Relaxed structures: GaAl3N4

One point defect at a time was put into GaAl3N4: N vacancy (next to 6 Al); Ga vacancy; O interstitial. The perfect cell has 32 atoms. Its lattice was held, and the atoms relaxed.

A neutral N vacancy (next to 6 Al) in GaAl3N4 (R-3m), 32-atom cell, spin-polarized, relaxed in PBE (VASP):
{"group": "R3m", "cell": {"a": 5.828, "c": 28.579}, "sites": [["Al", "3a", 0, 0, 0.2489], ["Al", "3a", 0, 0, 0.4999], ["Al", "3a", 0, 0, 0.7514], ["Al", "9b", 0.0011, 0.5006, 0.7512], ["Al", "9b", 0.0033, 0.5017, 0.2487], ["Al", "9b", 0.1681, 0.3361, 0.8334], ["Ga", "3a", 0, 0, 0.9998], ["Ga", "9b", 0.1669, 0.3339, 0.3335], ["N", "3a", 0, 0, 0.1258], ["N", "3a", 0, 0, 0.3785], ["N", "3a", 0, 0, 0.622], ["N", "9b", 0.0018, 0.5009, 0.6213], ["N", "9b", 0.1667, 0.3334, 0.2075], ["N", "9b", 0.1667, 0.3335, 0.7113], ["N", "9b", 0.1675, 0.3349, 0.4596]]}

A neutral Ga vacancy in GaAl3N4 (R-3m), 32-atom cell, spin-polarized, relaxed in PBE (VASP):
{"group": "R-3m", "cell": {"a": 5.828, "c": 28.579}, "sites": [["Al", "3b", 0, 0, 0.5], ["Al", "6c", 0, 0, 0.2468], ["Al", "9d", 0, 0.5, 0.5], ["Al", "18h", 0.0066, 0.5033, 0.7491], ["Ga", "9e", 0, 0.5, 0], ["N", "6c", 0, 0, 0.1252], ["N", "6c", 0, 0, 0.3784], ["N", "18h", 0.0009, 0.5005, 0.1265], ["N", "18h", 0.0131, 0.5065, 0.3793]]}

A neutral O interstitial in GaAl3N4 (R-3m), 32-atom cell, relaxed in PBE (VASP):
{"group": "R3m", "cell": {"a": 5.828, "c": 28.579}, "sites": [["Al", "3a", 0, 0, 0.2522], ["Al", "3a", 0, 0, 0.5029], ["Al", "3a", 0, 0, 0.7553], ["Al", "9b", 0.0086, 0.5043, 0.7567], ["Al", "9b", 0.1699, 0.3398, 0.8357], ["Al", "9b", 0.1748, 0.3495, 0.5816], ["Ga", "3a", 0, 0, 0.0042], ["Ga", "9b", 0.0144, 0.5072, 0.0081], ["N", "3a", 0, 0, 0.1304], ["N", "3a", 0, 0, 0.382], ["N", "3a", 0, 0, 0.6514], ["N", "3a", 0, 0, 0.8761], ["N", "9b", 0.0009, 0.5005, 0.1295], ["N", "9b", 0.0023, 0.5012, 0.6248], ["N", "9b", 0.0061, 0.5031, 0.8757], ["N", "9b", 0.1716, 0.3432, 0.7184], ["O", "3a", 0, 0, 0.603]]}
